Relaxed structures: Ag3PS4

In Ag3PS4, one S atom in 16 (site 2 of 3) was replaced by Si, I or Bi. All runs used one cell of 32 atoms, in which the atoms and the lattice relaxed.

Si substituting for S (site 2 of 3) in Ag3PS4 (Pmn21), 1 in 16, relaxed in r2SCAN:
32
Lattice="0 -6.8237 -6.9147 0 6.4711 -6.5439 7.6361 -0.1763 -6.7293" pbc="T T T"
S 5.678 -2.377 -14.098
S 4.03 0.461 -13.999
Ag 5.659 -4.856 -13.588
P 3.991 -1.498 -13.27
Ag 6.158 1.564 -12.954
S 4.192 -1.616 -11.235
S 5.899 -4.913 -11.074
S 1.737 1.735 -10.889
S 0 -1.134 -10.666
S 5.925 1.936 -10.474
P 0 0.851 -10.175
Ag 3.851 -6.132 -10.028
Ag 2.177 -2.225 -9.886
Ag 3.785 0.516 -9.843
Ag 5.459 4.423 -9.701
Ag 6.214 -2.823 -9.516
Ag 1.422 3.824 -9.331
Si 0 1.928 -8.172
S 1.958 -2.201 -7.369
S 3.606 0.637 -7.27
S 5.34 -2.311 -7.175
S 2.296 4.336 -6.99
Ag 1.977 -4.68 -6.858
Ag 0 -0.552 -6.798
P 3.645 -1.321 -6.54
Ag 0 5.349 -6.276
Ag 1.478 1.74 -6.225
S 3.444 -1.439 -4.506
S 0 -0.75 -3.995
S 1.712 2.113 -3.744
P 0 1.098 -3.133
S 0 1.062 -1.084

Si substituting for S (site 2 of 3) in Ag3PS4 (Pmn21), 1 in 16, relaxed in PBEsol:
32
Lattice="0 -6.6879 -6.7958 0 6.402 -6.4902 7.5109 -0.143 -6.643" pbc="T T T"
S 5.61 -2.278 -13.924
S 3.955 0.554 -13.837
Ag 5.577 -4.699 -13.372
P 3.909 -1.408 -13.093
Ag 6.038 1.62 -12.768
S 4.129 -1.555 -11.048
S 5.768 -4.783 -10.907
S 1.743 1.762 -10.754
S 0 -1.115 -10.585
S 1.729 -4.587 -10.482
S 5.782 1.958 -10.329
P 0 0.864 -10.04
Ag 3.806 -6.003 -9.863
Ag 2.122 -2.134 -9.751
Ag 3.705 0.542 -9.71
Ag 5.389 4.411 -9.598
Ag 6.099 -2.72 -9.428
Ag 1.412 3.825 -9.275
Si 0 1.979 -8.053
S 0 -5.642 -7.83
S 1.901 -2.135 -7.281
S 3.556 0.697 -7.194
S 5.292 -2.289 -7.102
S 2.219 4.256 -6.95
Ag 1.934 -4.556 -6.729
Ag 0 -0.523 -6.68
P 3.601 -1.265 -6.45
Ag 0 5.279 -6.264
Ag 1.473 1.762 -6.125
S 3.382 -1.412 -4.405
S 0 -0.756 -3.98
P 0 1.093 -3.091

Si substituting for S (site 2 of 3) in Ag3PS4 (Pmn21), 1 in 16, relaxed in r2SCAN+rVV10:
32
Lattice="0 -6.7672 -6.898 0 6.3986 -6.5094 7.575 -0.1843 -6.7037" pbc="T T T"
S 5.667 -2.368 -14.035
S 4.004 0.458 -13.942
Ag 5.645 -4.838 -13.557
P 3.973 -1.498 -13.218
Ag 6.1 1.587 -12.886
S 4.169 -1.628 -11.185
S 5.842 -4.89 -11.056
S 1.733 1.693 -10.862
S 0 -1.171 -10.622
S 5.863 1.918 -10.415
P 0 0.815 -10.139
Ag 3.82 -6.091 -9.985
Ag 2.177 -2.205 -9.822
Ag 3.755 0.492 -9.791
Ag 5.398 4.378 -9.628
Ag 6.155 -2.807 -9.513
Ag 1.42 3.776 -9.318
Si 0 1.897 -8.14
S 1.908 -2.184 -7.331
S 5.285 -2.307 -7.179
S 3.571 0.642 -7.238
S 2.29 4.276 -6.984
Ag 1.93 -4.654 -6.853
Ag 0 -0.501 -6.774
P 3.602 -1.314 -6.514
Ag 1.475 1.771 -6.182
Ag 0 5.206 -6.216
S 3.406 -1.444 -4.481
S 0 -0.752 -4.023
S 1.712 2.102 -3.711
P 0 1.077 -3.124
S 0 0.981 -1.082

Si substituting for S (site 2 of 3) in Ag3PS4 (Pmn21), 1 in 16, relaxed in HSE06:
32
Lattice="0 -6.8603 -6.902 0 6.5788 -6.6039 7.6758 -0.1407 -6.7529" pbc="T T T"
S 5.655 -2.349 -14.149
S 4.049 0.497 -14.05
Ag 5.657 -4.832 -13.575
P 3.987 -1.452 -13.323
Ag 6.199 1.573 -13.009
S 4.177 -1.554 -11.293
S 5.945 -4.875 -11.042
S 1.731 1.845 -10.893
S 0 -1.022 -10.696
S 5.976 1.989 -10.528
P 0 0.957 -10.199
Ag 3.868 -6.127 -10.046
Ag 2.143 -2.229 -9.95
Ag 3.808 0.592 -9.897
Ag 5.533 4.49 -9.801
Ag 6.235 -2.732 -9.541
Ag 1.441 3.987 -9.392
Si 0 2.045 -8.21
S 0 -5.721 -7.994
S 2.02 -2.208 -7.396
S 3.627 0.638 -7.298
S 5.387 -2.303 -7.17
S 2.289 4.416 -7.021
Ag 2.019 -4.691 -6.822
Ag 0 -0.641 -6.83
P 3.689 -1.311 -6.57
Ag 0 5.524 -6.351
Ag 1.477 1.713 -6.256
S 3.499 -1.413 -4.54
S 0 -0.719 -3.981
S 1.7 2.13 -3.775
P 0 1.134 -3.136

I substituting for S (site 2 of 3) in Ag3PS4 (Pmn21), 1 in 16, spin-polarized, relaxed in r2SCAN:
32
Lattice="0 -6.9316 -6.8275 0 6.7326 -6.6196 7.6749 -0.0995 -6.7236" pbc="T T T"
Ag 5.845 -2.133 -16.598
S 3.829 0.426 -14.176
S 5.646 -2.35 -14.083
Ag 5.635 -4.806 -13.403
P 3.906 -1.462 -13.362
Ag 5.18 1.856 -12.612
S 3.957 -1.508 -11.305
S 3.718 5.325 -11.201
S 0 -0.83 -11.137
S 5.981 -4.713 -10.895
S 1.693 2.119 -10.791
S 1.712 -4.637 -10.384
P 0 1.032 -10.253
S 5.962 2.195 -10.281
Ag 3.928 -6.092 -10.187
Ag 3.747 0.74 -10.083
Ag 1.83 -2.033 -9.874
Ag 5.938 -2.404 -9.721
Ag 1.737 4.428 -9.617
S 0 -5.821 -7.809
S 3.846 0.525 -7.453
S 2.028 -2.25 -7.36
S 5.355 -2.528 -7.265
I 0 1.625 -7.349
S 2.32 4.304 -7.161
Ag 0 5.382 -6.871
Ag 2.04 -4.706 -6.679
P 3.769 -1.362 -6.639
Ag 0 -1.037 -6.394
Ag 2.495 1.955 -5.888
S 0 -0.643 -3.865
P 0 1.247 -3.027

I substituting for S (site 2 of 3) in Ag3PS4 (Pmn21), 1 in 16, spin-polarized, relaxed in PBEsol:
32
Lattice="0 -6.8321 -6.6857 0 6.6602 -6.5066 7.5556 -0.0859 -6.5961" pbc="T T T"
Ag 5.716 -2.068 -16.323
S 3.752 0.483 -13.924
S 5.579 -2.3 -13.85
Ag 5.563 -4.692 -13.123
P 3.845 -1.406 -13.098
Ag 5.071 1.874 -12.379
S 3.95 -1.484 -11.032
S 0 -0.854 -10.956
S 3.605 5.262 -10.943
S 5.865 -4.636 -10.662
S 1.691 2.11 -10.572
S 1.729 -4.541 -10.173
S 5.827 2.205 -10.083
Ag 3.87 -6.006 -9.993
P 0 0.994 -10.01
Ag 3.685 0.74 -9.904
Ag 1.84 -1.982 -9.727
Ag 5.941 -2.385 -9.502
Ag 1.614 4.361 -9.413
S 0 -5.732 -7.614
S 1.976 -2.214 -7.253
S 3.803 0.569 -7.328
I 0 1.645 -7.185
S 5.304 -2.507 -7.106
S 2.252 4.239 -7.017
Ag 0 5.336 -6.79
Ag 1.993 -4.606 -6.526
P 3.711 -1.32 -6.501
Ag 0 -1.002 -6.338
Ag 2.484 1.96 -5.783
S 0 -0.65 -3.851
P 0 1.24 -2.985

I substituting for S (site 2 of 3) in Ag3PS4 (Pmn21), 1 in 16, spin-polarized, relaxed in r2SCAN+rVV10:
32
Lattice="0 -6.9017 -6.7872 0 6.687 -6.5636 7.6016 -0.1073 -6.6754" pbc="T T T"
Ag 5.783 -2.102 -16.504
S 3.782 0.403 -14.089
S 5.619 -2.355 -14.007
Ag 5.585 -4.789 -13.298
P 3.884 -1.479 -13.272
Ag 5.106 1.798 -12.492
S 3.958 -1.533 -11.217
S 0 -0.83 -11.115
S 3.644 5.262 -11.106
S 5.916 -4.683 -10.807
S 1.686 2.111 -10.695
S 1.711 -4.593 -10.298
P 0 1.004 -10.175
S 5.891 2.202 -10.186
Ag 3.895 -6.091 -10.129
Ag 3.706 0.704 -10.017
Ag 1.818 -1.995 -9.829
Ag 5.949 -2.392 -9.616
Ag 1.653 4.402 -9.505
S 0 -5.821 -7.742
S 3.82 0.51 -7.413
S 1.982 -2.248 -7.331
I 0 1.634 -7.293
S 5.289 -2.562 -7.203
S 2.313 4.233 -7.092
Ag 0 5.293 -6.875
Ag 2.016 -4.682 -6.623
P 3.718 -1.371 -6.596
Ag 0 -1.017 -6.366
Ag 2.495 1.905 -5.816
S 0 -0.614 -3.865
P 0 1.261 -2.994

I substituting for S (site 2 of 3) in Ag3PS4 (Pmn21), 1 in 16, spin-polarized, relaxed in HSE06:
32
Lattice="0 -6.9129 -6.8686 0 6.7634 -6.7091 7.7692 -0.0747 -6.7888" pbc="T T T"
Ag 5.912 -2.155 -16.734
S 3.889 0.507 -14.256
S 5.683 -2.27 -14.187
Ag 5.755 -4.747 -13.546
P 3.941 -1.393 -13.482
Ag 5.364 1.965 -12.797
S 3.957 -1.447 -11.43
S 3.812 5.391 -11.35
S 0 -0.825 -11.156
S 6.07 -4.723 -11.012
S 1.699 2.115 -10.933
S 1.715 -4.674 -10.492
P 0 1.073 -10.377
S 6.054 2.164 -10.412
Ag 3.999 -6.068 -10.175
Ag 3.77 0.77 -10.095
Ag 5.904 -2.388 -9.867
Ag 1.858 -2.08 -9.946
Ag 1.865 4.45 -9.787
S 0 -5.787 -7.907
S 3.88 0.581 -7.467
I 0 1.648 -7.502
S 5.422 -2.443 -7.354
S 2.086 -2.196 -7.398
S 2.347 4.395 -7.275
Ag 2.015 -4.672 -6.757
Ag 0 5.483 -6.849
P 3.828 -1.318 -6.694
Ag 0 -0.977 -6.425
Ag 2.405 2.039 -6.008
S 0 -0.684 -3.87
P 0 1.216 -3.083

Bi substituting for S (site 2 of 3) in Ag3PS4 (Pmn21), 1 in 16, relaxed in r2SCAN:
32
Lattice="0 -6.858 -6.768 0 6.7303 -6.6331 7.712 -0.0639 -6.7005" pbc="T T T"
Ag 5.834 -2.049 -16.473
S 3.833 0.491 -14.109
S 5.719 -2.226 -13.965
Ag 5.721 -4.704 -13.372
P 3.935 -1.41 -13.288
Ag 5.461 1.612 -12.627
S 3.958 -1.438 -11.228
S 3.754 5.356 -11.161
S 5.998 -4.645 -10.868
S 0 -0.748 -10.917
S 1.714 2.149 -10.801
S 1.691 -4.587 -10.373
S 6.021 2.207 -10.306
Ag 3.936 -5.972 -10.096
P 0 1.16 -10.129
Ag 3.776 0.822 -10.029
Ag 1.878 -1.985 -9.773
Ag 5.933 -2.335 -9.685
Ag 1.779 4.459 -9.617
S 0 -5.806 -7.769
Bi 0 1.983 -7.638
S 3.879 0.555 -7.409
S 1.993 -2.162 -7.265
S 5.369 -2.511 -7.226
S 2.343 4.283 -7.158
Ag 0 5.355 -6.76
Ag 1.991 -4.64 -6.672
P 3.777 -1.346 -6.587
Ag 0 -0.537 -6.459
Ag 2.251 1.676 -5.927
S 0 -0.678 -3.886
P 0 1.197 -3.041

Bi substituting for S (site 2 of 3) in Ag3PS4 (Pmn21), 1 in 16, relaxed in PBEsol:
32
Lattice="0 -6.7637 -6.6535 0 6.6343 -6.5174 7.5871 -0.0647 -6.5854" pbc="T T T"
Ag 5.641 -1.972 -16.265
S 3.759 0.522 -13.885
S 5.656 -2.193 -13.794
Ag 5.646 -4.605 -13.141
P 3.89 -1.376 -13.042
Ag 5.285 1.692 -12.405
S 4.03 -1.454 -10.977
S 3.557 5.245 -10.909
S 0 -0.81 -10.764
S 5.868 -4.597 -10.679
S 1.719 2.102 -10.611
S 1.706 -4.484 -10.183
S 5.881 2.215 -10.115
Ag 3.856 -5.917 -9.944
Ag 3.731 0.782 -9.876
P 0 1.091 -9.948
Ag 1.946 -1.907 -9.68
Ag 6.043 -2.385 -9.429
Ag 1.544 4.314 -9.361
S 0 -5.728 -7.6
Bi 0 1.928 -7.458
S 3.829 0.587 -7.299
S 1.931 -2.129 -7.209
S 5.304 -2.51 -7.057
S 2.283 4.189 -6.989
Ag 0 5.273 -6.703
Ag 1.941 -4.54 -6.556
P 3.697 -1.311 -6.457
Ag 0 -0.63 -6.386
Ag 2.302 1.757 -5.82
S 0 -0.669 -3.878
P 0 1.199 -2.998

Bi substituting for S (site 2 of 3) in Ag3PS4 (Pmn21), 1 in 16, relaxed in r2SCAN+rVV10:
32
Lattice="0 -6.8336 -6.7259 0 6.6941 -6.5794 7.6248 -0.0698 -6.6526" pbc="T T T"
Ag 5.764 -2.015 -16.377
S 3.787 0.46 -14.025
S 5.694 -2.237 -13.882
Ag 5.646 -4.698 -13.275
P 3.917 -1.426 -13.185
Ag 5.362 1.618 -12.522
S 3.963 -1.46 -11.13
S 3.662 5.304 -11.057
S 0 -0.739 -10.902
S 5.916 -4.609 -10.788
S 1.708 2.155 -10.715
S 1.687 -4.539 -10.285
S 5.937 2.225 -10.212
P 0 1.145 -10.064
Ag 3.89 -5.966 -10.046
Ag 3.734 0.798 -9.973
Ag 1.86 -1.945 -9.724
Ag 5.955 -2.329 -9.564
Ag 1.67 4.435 -9.49
S 0 -5.81 -7.701
Bi 0 1.95 -7.572
S 3.838 0.53 -7.372
S 5.283 -2.553 -7.153
S 1.93 -2.167 -7.229
S 2.342 4.211 -7.08
Ag 0 5.271 -6.792
Ag 1.978 -4.628 -6.622
P 3.708 -1.357 -6.533
Ag 0 -0.562 -6.427
Ag 2.263 1.687 -5.869
S 0 -0.644 -3.884
P 0 1.217 -3.009

Bi substituting for S (site 2 of 3) in Ag3PS4 (Pmn21), 1 in 16, relaxed in HSE06:
32
Lattice="0 -6.8668 -6.8017 0 6.7573 -6.6848 7.7984 -0.0547 -6.7433" pbc="T T T"
Ag 5.874 -2.097 -16.586
S 3.874 0.526 -14.155
S 5.731 -2.193 -14.051
Ag 5.825 -4.68 -13.462
P 3.956 -1.384 -13.37
Ag 5.57 1.65 -12.746
S 3.987 -1.419 -11.316
S 3.811 5.393 -11.258
S 6.085 -4.683 -10.938
S 0 -0.759 -10.894
S 1.713 2.129 -10.879
S 1.696 -4.635 -10.453
S 6.102 2.177 -10.395
P 0 1.175 -10.19
Ag 4.006 -5.998 -10.089
Ag 3.793 0.814 -10.03
Ag 5.974 -2.349 -9.783
Ag 1.925 -2.042 -9.843
Ag 1.824 4.463 -9.724
S 0 -5.79 -7.849
Bi 0 2.047 -7.736
S 3.924 0.581 -7.412
S 5.451 -2.454 -7.277
S 2.067 -2.138 -7.307
S 2.348 4.358 -7.219
Ag 1.974 -4.625 -6.719
Ag 0 5.465 -6.695
P 3.842 -1.329 -6.627
Ag 0 -0.501 -6.517
Ag 2.229 1.705 -6.003
S 0 -0.687 -3.916
P 0 1.186 -3.086
